Relaxed structures: Cu2O

In Cu2O, every Cu atom was replaced by Ag or In. Each began in the structure of Cu2O, and the atoms and the lattice relaxed within its symmetry.

Cu2O (Pn-3m), relaxed in PBE (VASP):
{"group": "Pn-3m", "origin": 2, "cell": {"a": 4.308}, "sites": [["Cu", "4c", 0, 0, 0.5], ["O", "2a", 0.25, 0.25, 0.25]]}

Ag2O (Pn-3m), relaxed in PBE (VASP):
{"group": "Pn-3m", "origin": 2, "cell": {"a": 4.81}, "sites": [["Ag", "4c", 0, 0, 0.5], ["O", "2a", 0.25, 0.25, 0.25]]}
